Relaxed structures: YCuO2

In YCuO2, one Y atom in 8 was replaced by Ce or Re. All runs used one cell of 32 atoms, in which the atoms and the lattice relaxed.

Ce substituting for Y in YCuO2 (P63/mmc), 1 in 8, spin-polarized, relaxed in PBEsol (our DFT code):
{"group": "P-3m1", "cell": {"a": 7.084, "c": 11.239}, "sites": [["Ce", "1a", 0, 0, 0], ["Cu", "2d", "1/3", "2/3", 0.7493], ["Cu", "6i", 0.1663, 0.3327, 0.2511], ["O", "2d", "1/3", "2/3", 0.5892], ["O", "2d", "1/3", "2/3", 0.9093], ["O", "6i", 0.1667, 0.3335, 0.4111], ["O", "6i", 0.1716, 0.3433, 0.091], ["Y", "1b", 0, 0, 0.5], ["Y", "3e", 0, 0.5, 0], ["Y", "3f", 0, 0.5, 0.5]]}

Re substituting for Y in YCuO2 (P63/mmc), 1 in 8, spin-polarized, relaxed in PBEsol (our DFT code):
{"group": "P-3m1", "cell": {"a": 6.978, "c": 11.141}, "sites": [["Cu", "2d", "1/3", "2/3", 0.7518], ["Cu", "6i", 0.1558, 0.3115, 0.2458], ["O", "2d", "1/3", "2/3", 0.5906], ["O", "2d", "1/3", "2/3", 0.9134], ["O", "6i", 0.1561, 0.3122, 0.0837], ["O", "6i", 0.1663, 0.3325, 0.4074], ["Re", "1a", 0, 0, 0], ["Y", "1b", 0, 0, 0.5], ["Y", "3e", 0, 0.5, 0], ["Y", "3f", 0, 0.5, 0.5]]}

Re substituting for Y in YCuO2 (P63/mmc), 1 in 8, spin-polarized, relaxed in WC (SIESTA):
{"group": "P-3m1", "cell": {"a": 6.979, "c": 11.197}, "sites": [["Cu", "2d", "1/3", "2/3", 0.7513], ["Cu", "6i", 0.1372, 0.2744, 0.2463], ["O", "2d", "1/3", "2/3", 0.5898], ["O", "2d", "1/3", "2/3", 0.9132], ["O", "6i", 0.1571, 0.3143, 0.0832], ["O", "6i", 0.1662, 0.3324, 0.4073], ["Re", "1a", 0, 0, 0], ["Y", "1b", 0, 0, 0.5], ["Y", "3e", 0, 0.5, 0], ["Y", "3f", 0, 0.5, 0.5]]}
